Cubic KRbAgRhF6 from first principles

This crystal was derived from Cs2AgRhF6 (Fm-3m) by replacing Cs by Rb, then replacing 50% of the Rb by K in an ordered pattern.

Method
The geometry is from r2SCAN (our DFT code, 500 eV cutoff) under symmetry constraints. Single-point runs followed with the hybrid HSE06 (VASP). Values from PBEsol (our DFT code) and the machine-learned potential PET-MAD-S 1.6 follow a separate relaxation.

Computing times, on virtual CPUs of a shared AMD EPYC server
Method | k-points | One run
r2SCAN (our DFT code) | 6×6×6 | 31 s on 1 CPU
PBEsol (our DFT code) | 6×6×6 | 22 s on 1 CPU
r2SCAN+D3(BJ) (our DFT code) | 6×6×6 | 21 s on 1 CPU
OFR2 (VASP) | 6×6×6 | not given
DD-r2SCANH (VASP) | 3×3×3 | not given
HSE06 (VASP) | 3×3×3 | not given
HSE06+BSE (VASP) | 5×5×5 | not given
PET-MAD-S 1.6 | n/a | 1.8 s on 1 CPU
One run is the wall time to compute the 10-atom cell from scratch, at fixed geometry with those k-points, plus any analysis of its bands, orbitals and charges, which differs between methods. One run of DD-r2SCANH (VASP) leaves out the run for its permittivity. The time of a method with +BSE in its name includes its semilocal bands and screening, but not the run whose gap it borrows.

A machine-learned potential finds that this structure, once disturbed, distorts and gains at least 7 meV per atom.

Properties
Band gap (eV): r2SCAN gives 2.03, HSE06 gives 3.78, PBEsol gives 1.30
Formation energy (eV/atom): r2SCAN gives −2.251, PBEsol gives −1.970, PET-MAD-S 1.6 gives −2.257
Volume per atom (Å³): r2SCAN gives 16.11, PBEsol gives 15.92, PET-MAD-S 1.6 gives 16.23
Mean static permittivity: r2SCAN gives 11.3, PBEsol gives 14.9
Bulk modulus (GPa): PBEsol gives 56, PET-MAD-S 1.6 gives 56
Harmonic-mean electron mass (m_e): r2SCAN gives 1.000, PBEsol gives 0.909

In r2SCAN the gap is nearly direct; the valence edge is mainly Rh d and F p. The hybrid DD-r2SCANH in the program VASP disagrees on the band gap, giving 5.57 eV. Excitons were added by the Bethe-Salpeter equation (HSE06+BSE, in VASP), on r2SCAN bands moved rigidly to the gap of HSE06. In tests, such excitons' binding energies lay 10 to 90% above those of published calculations. The ions are held still. In a polar crystal their screening weakens the real binding, at times severalfold if it is well under 1 eV. In HSE06+BSE, the lowest direct exciton's binding energy is 3.14 eV. The binding energy counts from the smallest direct gap, and that exciton is dark or weak.

Stability
At 0 K, r2SCAN finds it unstable, with imaginary vibration at the zone centre (down to 61i cm⁻¹).

Structure
Cubic, F-43m (No. 216), with a = 8.638 Å
F 24f (0, 0, 0.270)
Rh 4b (0, 0, 1/2)
Ag 4a (0, 0, 0)
K 4d (1/4, 1/4, 3/4)
Rb 4c (1/4, 1/4, 1/4)

Ag has 6 F at 2.33 Å; Rh has 6 F at 1.99 Å.